Crystal record: NaAs4N3O6 (P6/mmm)

This crystal was built from KAs4N3O6 (P6/mmm) by replacing K by Na.

The geometry is from r2SCAN+D3(BJ) (VASP, 520 eV cutoff) under symmetry constraints. Single-point runs followed with the hybrid HSE06+D3(BJ) (VASP). Values from rev-vdW-DF2 (VASP) follow a separate relaxation.

Computing times, on virtual CPUs of a shared Intel Xeon server
Method | k-points | One run
r2SCAN+D3(BJ) (VASP) | 6×6×3 | 3.3 min on 1 CPU
rev-vdW-DF2 (VASP) | 6×6×3 | 2.9 min on 1 CPU
DD-r2SCANH (VASP) | 3×3×2 | 2.9 min on 8 CPUs
HSE06+D3(BJ) (VASP) | 3×3×2 | 4 min on 8 CPUs
HSE06+BSE (VASP) | 7×7×3 | 16 min on 16 CPUs
One run is the wall time to compute the 14-atom cell from scratch, at fixed geometry with those k-points, plus any analysis of its bands, orbitals and charges, which differs between methods. One run of DD-r2SCANH (VASP) leaves out the run for its permittivity. Semilocal runs correct the energies, forces and stresses of HSE06+D3(BJ) (VASP) for a coarse k-mesh, and a single run's time leaves them out. The time of a method with +BSE in its name includes its semilocal bands and screening, but not the run whose gap it borrows.

A machine-learned potential finds that this structure, once disturbed, distorts and gains at least 11 meV per atom. Optical values are for the mean permittivity over polarisations, from direct transitions, broadened by 0.1 eV or more, and lack excitons, local fields and phonons. They have a k-mesh of their own (8×8×4), which can leave them a few per cent off. For HSE06+D3(BJ) they come from the transitions of r2SCAN+D3(BJ), all moved by the difference between the direct gaps, which can jump by a few tenths of an eV where that gap changes its k-point or its bands. The onset of absorption is not the band gap. In tests on known crystals, it was typically 23% too low in PBEsol and 8% too low in r2SCAN, but 9% too high with the hybrid HSE06. The HSE06+D3(BJ) k-mesh is coarse, which can put its gap about 0.05 eV off.

data_NaAs4N3O6
_symmetry_space_group_name_H-M 'P6/mmm'
_symmetry_Int_Tables_number 191
_cell_length_a 5.209
_cell_length_b 5.209
_cell_length_c 9.121
_cell_angle_alpha 90
_cell_angle_beta 90
_cell_angle_gamma 120
loop_
_atom_site_label
_atom_site_fract_x
_atom_site_fract_y
_atom_site_fract_z
N1 0 0 0.5
N2 0 0 0.3703
O1 0 0.5 0.1614
Na1 0 0 0
As1 0.3333 0.6667 0.2689

Property | Method and value
Band gap (eV) | r2SCAN+D3(BJ) gives 3.49, HSE06+D3(BJ) gives 4.25, rev-vdW-DF2 gives 2.73
Formation energy (eV/atom) | r2SCAN+D3(BJ) gives −0.979, rev-vdW-DF2 gives −0.949
Volume per atom (Å³) | r2SCAN+D3(BJ) gives 15.31, rev-vdW-DF2 gives 15.92
Onset of strong absorption (10 per μm), in eV | r2SCAN+D3(BJ) gives 4.26, HSE06+D3(BJ) gives 4.99, rev-vdW-DF2 gives 3.74

In r2SCAN+D3(BJ) the gap is indirect; the valence edge is mainly N p. The hybrid DD-r2SCANH in the program VASP disagrees on the band gap, giving 5.53 eV. Excitons were added by the Bethe-Salpeter equation (HSE06+BSE, in VASP), on PBEsol bands moved rigidly to the gap of HSE06+D3(BJ). In tests, such excitons' binding energies lay up to 35% above those of published calculations. The ions are held still. In a polar crystal their screening weakens the real binding, at times severalfold if it is well under 1 eV. The equation's k-mesh and limited bands can put its refractive index 5% off, or 10% near the absorption edge. HSE06's gap is often 1 to 3 eV too narrow in a wide-gap crystal, and about 1 eV in a thin film, which puts the excitons too low by as much, and an index up to 15% too high. In HSE06+BSE, the lowest direct exciton's binding energy is 1.25 eV and the mean refractive index at 589 nm is 2.02. The binding energy counts from the smallest direct gap, and that exciton is dark or weak.

At 0 K, rev-vdW-DF2 finds it unstable, with imaginary vibration at the zone centre (down to 60i cm⁻¹).